Relaxed structures: AlSb

Biaxial strain was applied to AlSb in the (001) plane. Positive strain is tensile. The atoms and the rest of the lattice relaxed, so that the only stress is the imposed one.

AlSb (F-43m), +1% biaxial strain in the (001) plane, relaxed in r2SCAN (VASP):
{"group": "I-4m2", "cell": {"a": 4.416, "c": 6.124}, "sites": [["Al", "2a", 0, 0, 0], ["Sb", "2c", 0, 0.5, 0.25]]}

AlSb (F-43m), +2% biaxial strain in the (001) plane, relaxed in r2SCAN (VASP):
{"group": "I-4m2", "cell": {"a": 4.46, "c": 6.064}, "sites": [["Al", "2a", 0, 0, 0], ["Sb", "2c", 0, 0.5, 0.25]]}

AlSb (F-43m), +3% biaxial strain in the (001) plane, relaxed in r2SCAN (VASP):
{"group": "I-4m2", "cell": {"a": 4.503, "c": 6.003}, "sites": [["Al", "2a", 0, 0, 0], ["Sb", "2c", 0, 0.5, 0.25]]}

AlSb (F-43m), +3% biaxial strain in the (001) plane, other dimensions held, relaxed in r2SCAN (VASP):
{"group": "I-4m2", "cell": {"a": 4.503, "c": 6.183}, "sites": [["Al", "2a", 0, 0, 0], ["Sb", "2c", 0, 0.5, 0.25]]}
